Relaxed structures: WMoGe2Si2

Biaxial strain was applied to WMoGe2Si2 in the (001) plane. Positive strain is tensile. Indices refer to the conventional cell of the ordered crystal (Cm). The atoms and the rest of the lattice relaxed, so that the only stress is the imposed one.

WMoGe2Si2 (Cm), relaxed in PBEsol (GPAW):
{"group": "Cm", "cell": {"a": 8.006, "b": 4.601, "c": 9.201, "beta": 90.01}, "sites": [["Ge", "2a", 0.1663, 0, 0.2472], ["Ge", "2a", 0.3334, 0.5, 0.749], ["Ge", "2a", 0.3347, 0, 0.5039], ["Ge", "2a", 0.3357, 0.5, 0.251], ["Mo", "2a", 0.001, 0.5, 0.7517], ["Mo", "2a", 0.0014, 0, 0.5025], ["Si", "2a", 0.1602, 0.5, 0.5001], ["Si", "2a", 0.1622, 0, 0.7532], ["Si", "2a", 0.1629, 0.5, 0.9997], ["Si", "2a", 0.3381, 0, 0.9961], ["W", "2a", 0.0019, 0.5, 0.2481], ["W", "2a", 0.0021, 0, 0.9975]]}

WMoGe2Si2 (Cm), relaxed in AM05 (VASP):
{"group": "Cm", "cell": {"a": 7.993, "b": 4.587, "c": 9.173, "beta": 90.01}, "sites": [["Ge", "2a", 0.1664, 0, 0.2469], ["Ge", "2a", 0.3332, 0.5, 0.7493], ["Ge", "2a", 0.3346, 0, 0.5039], ["Ge", "2a", 0.3355, 0.5, 0.2508], ["Mo", "2a", 0.0012, 0.5, 0.752], ["Mo", "2a", 0.0016, 0, 0.5025], ["Si", "2a", 0.1602, 0.5, 0.5001], ["Si", "2a", 0.1623, 0, 0.7534], ["Si", "2a", 0.1629, 0.5, 0.9997], ["Si", "2a", 0.3379, 0, 0.996], ["W", "2a", 0.0019, 0.5, 0.2479], ["W", "2a", 0.0022, 0, 0.9975]]}

WMoGe2Si2 (Cm), relaxed in r2SCAN (VASP):
{"group": "Cm", "cell": {"a": 7.996, "b": 4.619, "c": 9.238, "beta": 90.01}, "sites": [["Ge", "2a", 0.1639, 0, 0.7494], ["Ge", "2a", 0.1648, 0.5, 0.4962], ["Ge", "2a", 0.1661, 0, 0.2505], ["Ge", "2a", 0.334, 0.5, 0.7536], ["Mo", "2a", 0.4985, 0.5, 0.4975], ["Mo", "2a", 0.4988, 0, 0.2479], ["Si", "2a", 0.161, 0.5, 0.004], ["Si", "2a", 0.3381, 0, 0], ["Si", "2a", 0.3383, 0.5, 0.2461], ["Si", "2a", 0.3406, 0, 0.5002], ["W", "2a", 0.4978, 0.5, 0.0025], ["W", "2a", 0.498, 0, 0.7522]]}

WMoGe2Si2 (Cm), -2% biaxial strain in the (001) plane, relaxed in PBEsol (GPAW):
{"group": "Cm", "cell": {"a": 7.846, "b": 4.509, "c": 9.269, "beta": 90.01}, "sites": [["Ge", "2a", 0.1668, 0, 0.247], ["Ge", "2a", 0.333, 0.5, 0.7488], ["Ge", "2a", 0.3341, 0, 0.504], ["Ge", "2a", 0.3353, 0.5, 0.2512], ["Mo", "2a", 0.0006, 0.5, 0.7517], ["Mo", "2a", 0.0008, 0, 0.5024], ["Si", "2a", 0.1613, 0.5, 0.4999], ["Si", "2a", 0.1631, 0, 0.7534], ["Si", "2a", 0.1639, 0.5, 0.9999], ["Si", "2a", 0.3372, 0, 0.9959], ["W", "2a", 0.0019, 0.5, 0.2482], ["W", "2a", 0.0019, 0, 0.9975]]}

WMoGe2Si2 (Cm), -1% biaxial strain in the (001) plane, relaxed in PBEsol (GPAW):
{"group": "Cm", "cell": {"a": 7.926, "b": 4.555, "c": 9.235, "beta": 90.01}, "sites": [["Ge", "2a", 0.1666, 0, 0.2472], ["Ge", "2a", 0.3332, 0.5, 0.7489], ["Ge", "2a", 0.3344, 0, 0.504], ["Ge", "2a", 0.3355, 0.5, 0.2511], ["Mo", "2a", 0.0008, 0.5, 0.7517], ["Mo", "2a", 0.0011, 0, 0.5024], ["Si", "2a", 0.1608, 0.5, 0.5], ["Si", "2a", 0.1627, 0, 0.7533], ["Si", "2a", 0.1634, 0.5, 0.9998], ["Si", "2a", 0.3376, 0, 0.996], ["W", "2a", 0.0019, 0.5, 0.2481], ["W", "2a", 0.002, 0, 0.9975]]}

WMoGe2Si2 (Cm), +1% biaxial strain in the (001) plane, relaxed in PBEsol (GPAW):
{"group": "Cm", "cell": {"a": 8.086, "b": 4.647, "c": 9.169, "beta": 90.01}, "sites": [["Ge", "2a", 0.1661, 0, 0.2473], ["Ge", "2a", 0.3336, 0.5, 0.7491], ["Ge", "2a", 0.335, 0, 0.5039], ["Ge", "2a", 0.336, 0.5, 0.251], ["Mo", "2a", 0.0013, 0.5, 0.7518], ["Mo", "2a", 0.0017, 0, 0.5025], ["Si", "2a", 0.1595, 0.5, 0.5001], ["Si", "2a", 0.1617, 0, 0.7531], ["Si", "2a", 0.1624, 0.5, 0.9997], ["Si", "2a", 0.3386, 0, 0.9961], ["W", "2a", 0.002, 0.5, 0.248], ["W", "2a", 0.0023, 0, 0.9974]]}

WMoGe2Si2 (Cm), +2% biaxial strain in the (001) plane, relaxed in PBEsol (GPAW):
{"group": "Cm", "cell": {"a": 8.166, "b": 4.693, "c": 9.138, "beta": 90.01}, "sites": [["Ge", "2a", 0.1658, 0, 0.2474], ["Ge", "2a", 0.3339, 0.5, 0.7491], ["Ge", "2a", 0.3353, 0, 0.5039], ["Ge", "2a", 0.3362, 0.5, 0.2509], ["Mo", "2a", 0.0016, 0.5, 0.7518], ["Mo", "2a", 0.0021, 0, 0.5026], ["Si", "2a", 0.1588, 0.5, 0.5001], ["Si", "2a", 0.1611, 0, 0.7531], ["Si", "2a", 0.1617, 0.5, 0.9997], ["Si", "2a", 0.3391, 0, 0.9961], ["W", "2a", 0.002, 0.5, 0.248], ["W", "2a", 0.0024, 0, 0.9974]]}

WMoGe2Si2 (Cm), +2% biaxial strain in the (001) plane, relaxed in AM05 (VASP):
{"group": "Cm", "cell": {"a": 8.153, "b": 4.679, "c": 9.109, "beta": 90.01}, "sites": [["Ge", "2a", 0.1659, 0, 0.247], ["Ge", "2a", 0.3337, 0.5, 0.7494], ["Ge", "2a", 0.3351, 0, 0.5038], ["Ge", "2a", 0.336, 0.5, 0.2507], ["Mo", "2a", 0.0018, 0.5, 0.7521], ["Mo", "2a", 0.0023, 0, 0.5026], ["Si", "2a", 0.1588, 0.5, 0.5002], ["Si", "2a", 0.1612, 0, 0.7533], ["Si", "2a", 0.1617, 0.5, 0.9996], ["Si", "2a", 0.339, 0, 0.9961], ["W", "2a", 0.002, 0.5, 0.2478], ["W", "2a", 0.0025, 0, 0.9974]]}

WMoGe2Si2 (Cm), +2% biaxial strain in the (001) plane, relaxed in r2SCAN (VASP):
{"group": "Cm", "cell": {"a": 8.156, "b": 4.712, "c": 9.175, "beta": 90.01}, "sites": [["Ge", "2a", 0.1634, 0, 0.7496], ["Ge", "2a", 0.1641, 0.5, 0.4963], ["Ge", "2a", 0.1656, 0, 0.2504], ["Ge", "2a", 0.3346, 0.5, 0.7535], ["Mo", "2a", 0.4977, 0.5, 0.4974], ["Mo", "2a", 0.4982, 0, 0.2479], ["Si", "2a", 0.1598, 0.5, 0.0039], ["Si", "2a", 0.3395, 0, 0.0001], ["Si", "2a", 0.3396, 0.5, 0.2462], ["Si", "2a", 0.3421, 0, 0.5002], ["W", "2a", 0.4975, 0.5, 0.0025], ["W", "2a", 0.498, 0, 0.7522]]}

WMoGe2Si2 (Cm), +2% biaxial strain in the (001) plane, other dimensions held, relaxed in PBEsol (GPAW):
{"group": "Cm", "cell": {"a": 8.166, "b": 4.693, "c": 9.201, "beta": 90.01}, "sites": [["Ge", "2a", 0.1657, 0, 0.2472], ["Ge", "2a", 0.334, 0.5, 0.7491], ["Ge", "2a", 0.3353, 0, 0.5039], ["Ge", "2a", 0.3364, 0.5, 0.251], ["Mo", "2a", 0.0015, 0.5, 0.7518], ["Mo", "2a", 0.002, 0, 0.5026], ["Si", "2a", 0.1587, 0.5, 0.5], ["Si", "2a", 0.161, 0, 0.7532], ["Si", "2a", 0.1617, 0.5, 0.9997], ["Si", "2a", 0.3393, 0, 0.9961], ["W", "2a", 0.0021, 0.5, 0.2479], ["W", "2a", 0.0025, 0, 0.9974]]}
